Trigonal Sr5V3Fe2O15 from first principles

The starting structure is that of BaVO3 (P-3m1), with the V on one of its sites replaced by Fe, and Ba replaced by Sr.

VASP relaxed the atoms and the lattice in PBE+U, with PBE PAW potentials (O, V_pv, Fe_pv, Sr_sv), a 520 eV cutoff, Gaussian smearing of 0.05 eV, U = 3.25 eV on V d, U = 5.3 eV on Fe d and 5×5×2 k-points along the computed cell's own vectors. r2SCAN was run once at that geometry, with no U, from the same starting spins. The spins are collinear and spin–orbit coupling is left out, so no moment has an orbital part. An atom's moment is the part within a sphere round it, so the atoms' moments needn't add up to the cell's. In a test, such moments on V to Ni lay typically 0.2 to 0.4 μB from measured ordered moments. In a test, a search of spin orders like the one below ended with antiparallel spins for three in four known antiferromagnets, and with parallel ones for seven in eight ferromagnets.

Computing times, on virtual CPUs of a shared Intel Xeon server
Method | k-points | Work | Runs | Total CPU time
PBE+U (VASP) | 5×5×2 | 1 cell of 25 atoms, relaxed | 9 | 16 h
r2SCAN (VASP) | 5×5×2 | 1 cell of 25 atoms, fixed geometry | 1 | 7.5 h
A total includes any relaxation, mostly from another method's geometry, and further runs for band edges, spin states, other properties or references, whose cells and meshes can differ.

In a metal, r2SCAN tends to overstate moments. The PBE+U formation energy is against the pure elements, each relaxed by the same method but with no U on V or Fe. It includes the fitted corrections of Wang et al. (2021) that the Materials Project uses: −0.687 eV for each O, −1.700 eV for each V and −2.256 eV for each Fe. In a test on known compounds, such values lay typically 0.05 eV per atom from measured enthalpies, and over 0.18 in one case of ten. It doesn't show whether the crystal is stable against other compounds.

The crystal is trigonal (P-3m1). Its 25-atom cell in POSCAR format:
Sr5V3Fe2O15
1.0
5.5637 0 0
-2.7818 4.8183 0
0 0 11.5751
O V Fe Sr
15 3 2 5
Direct
0.8422 0.1578 0.4007
0.8422 0.6844 0.4007
0.3156 0.1578 0.4007
0.6844 0.8422 0.5993
0.1578 0.3156 0.5993
0.1578 0.8422 0.5993
0.8279 0.1721 0.8107
0.8279 0.6559 0.8107
0.3441 0.1721 0.8107
0.6559 0.8279 0.1893
0.5 0 0
0 0.5 0
0.1721 0.3441 0.1893
0.1721 0.8279 0.1893
0.5 0.5 0
0 0 0.5
0.6667 0.3333 0.9047
0.3333 0.6667 0.0953
0 0 0.2767
0 0 0.7233
0.6667 0.3333 0.5863
0.3333 0.6667 0.4137
0.6667 0.3333 0.218
0.3333 0.6667 0.782
0 0 0

Spin moments in μB, in the same order of atoms:
PBE+U: 0.09 0.09 0.09 0.09 0.09 0.09 0.12 0.12 0.12 0.12 0.07 0.07 0.12 0.12 0.07 −0.04 −0.47 −0.47 4.19 4.19 0.01 0.01 0.00 0.00 0.00
r2SCAN: 0.10 0.10 0.10 0.10 0.10 0.10 0.13 0.13 0.13 0.13 0.05 0.05 0.13 0.13 0.05 −0.01 −0.36 −0.36 3.96 3.96 0.01 0.01 0.00 0.00 0.00

Property | Method and value
Net spin moment of the 25-atom cell | PBE+U gives 9.00 μB, r2SCAN gives 9.00 μB
Formation energy | PBE+U gives −2.667 eV/atom
Volume | PBE+U gives 12.41 Å³ per atom

In PBE+U the state given has antiparallel spins that don't cancel, and no gap or one of under 0.1 eV. Its spins started with sizes of 3 μB on V and 5 μB on Fe. The crystal was first relaxed from a start with parallel spins, and two other patterns of signs were then tried at that geometry. The first state is the one given. The nearest other had antiparallel spins that cancel, and lay 18 meV per atom of Fe or V above it. An order that wasn't tried may lie lower. The relaxation kept the symmetry of the atoms and their starting spins. Any distortions of under 0.02 Å were then averaged out.